Relaxed structures: Hf3AlCN

One point defect at a time was put into Hf3AlCN: Hf vacancy (next to 6 N); Hf vacancy (next to 6 C); Hf interstitial. The perfect cell has 48 atoms. Its lattice was held, and the atoms relaxed.

Hf3AlCN (P-3m1), relaxed in r2SCAN:
{"group": "P-3m1", "cell": {"a": 3.235, "c": 19.519}, "sites": [["Al", "2c", 0, 0, 0.2474], ["C", "2d", "1/3", "2/3", 0.5712], ["Hf", "1a", 0, 0, 0], ["Hf", "1b", 0, 0, 0.5], ["Hf", "2d", "1/3", "2/3", 0.1321], ["Hf", "2d", "1/3", "2/3", 0.3678], ["N", "2d", "1/3", "2/3", 0.9349]]}

Hf3AlCN (P-3m1), relaxed in PBEsol:
{"group": "P-3m1", "cell": {"a": 3.221, "c": 19.384}, "sites": [["Al", "2c", 0, 0, 0.2473], ["C", "2d", "1/3", "2/3", 0.5711], ["Hf", "1a", 0, 0, 0], ["Hf", "1b", 0, 0, 0.5], ["Hf", "2d", "1/3", "2/3", 0.131], ["Hf", "2d", "1/3", "2/3", 0.368], ["N", "2d", "1/3", "2/3", 0.934]]}

A neutral Hf vacancy (next to 6 N) in Hf3AlCN (P-3m1), 48-atom cell, relaxed in r2SCAN:
{"group": "P-3m1", "cell": {"a": 6.471, "c": 19.519}, "sites": [["Al", "2c", 0, 0, 0.2452], ["Al", "6i", 0.0152, 0.5076, 0.2463], ["C", "2d", "1/3", "2/3", 0.429], ["C", "6i", 0.1669, 0.3339, 0.5716], ["Hf", "1b", 0, 0, 0.5], ["Hf", "2d", "1/3", "2/3", 0.6338], ["Hf", "2d", "1/3", "2/3", 0.8646], ["Hf", "3e", 0, 0.5, 0], ["Hf", "3f", 0, 0.5, 0.5], ["Hf", "6i", 0.1626, 0.3252, 0.1258], ["Hf", "6i", 0.1669, 0.3337, 0.368], ["N", "2d", "1/3", "2/3", 0.0642], ["N", "6i", 0.1752, 0.3503, 0.9301]]}

A neutral Hf vacancy (next to 6 N) in Hf3AlCN (P-3m1), 48-atom cell, relaxed in PBEsol:
{"group": "P-3m1", "cell": {"a": 6.442, "c": 19.384}, "sites": [["Al", "2c", 0, 0, 0.2453], ["Al", "6i", 0.0125, 0.5063, 0.2463], ["C", "2d", "1/3", "2/3", 0.4291], ["C", "6i", 0.1669, 0.3339, 0.5714], ["Hf", "1b", 0, 0, 0.5], ["Hf", "2d", "1/3", "2/3", 0.6335], ["Hf", "2d", "1/3", "2/3", 0.8659], ["Hf", "3e", 0, 0.5, 0], ["Hf", "3f", 0, 0.5, 0.5], ["Hf", "6i", 0.1631, 0.3262, 0.1251], ["Hf", "6i", 0.1668, 0.3336, 0.3681], ["N", "2d", "1/3", "2/3", 0.0652], ["N", "6i", 0.1737, 0.3475, 0.9303]]}

A neutral Hf vacancy (next to 6 C) in Hf3AlCN (P-3m1), 48-atom cell, relaxed in r2SCAN:
{"group": "P-3m1", "cell": {"a": 6.471, "c": 19.519}, "sites": [["Al", "2c", 0, 0, 0.247], ["Al", "6i", 0.0148, 0.5074, 0.2469], ["C", "2d", "1/3", "2/3", 0.4309], ["C", "6i", 0.1732, 0.3464, 0.5755], ["Hf", "1a", 0, 0, 0], ["Hf", "2d", "1/3", "2/3", 0.6352], ["Hf", "2d", "1/3", "2/3", 0.8664], ["Hf", "3e", 0, 0.5, 0], ["Hf", "3f", 0, 0.5, 0.5], ["Hf", "6i", 0.1635, 0.327, 0.3709], ["Hf", "6i", 0.1666, 0.3331, 0.1314], ["N", "2d", "1/3", "2/3", 0.0648], ["N", "6i", 0.1673, 0.3346, 0.9347]]}

A neutral Hf vacancy (next to 6 C) in Hf3AlCN (P-3m1), 48-atom cell, relaxed in PBEsol:
{"group": "P-3m1", "cell": {"a": 6.442, "c": 19.384}, "sites": [["Al", "2c", 0, 0, 0.2473], ["Al", "6i", 0.0116, 0.5058, 0.2469], ["C", "2d", "1/3", "2/3", 0.4305], ["C", "6i", 0.1728, 0.3456, 0.5748], ["Hf", "1a", 0, 0, 0], ["Hf", "2d", "1/3", "2/3", 0.6347], ["Hf", "2d", "1/3", "2/3", 0.8675], ["Hf", "3e", 0, 0.5, 0], ["Hf", "3f", 0, 0.5, 0.5], ["Hf", "6i", 0.1635, 0.3271, 0.3709], ["Hf", "6i", 0.1666, 0.3332, 0.1306], ["N", "2d", "1/3", "2/3", 0.0657], ["N", "6i", 0.1672, 0.3344, 0.9339]]}
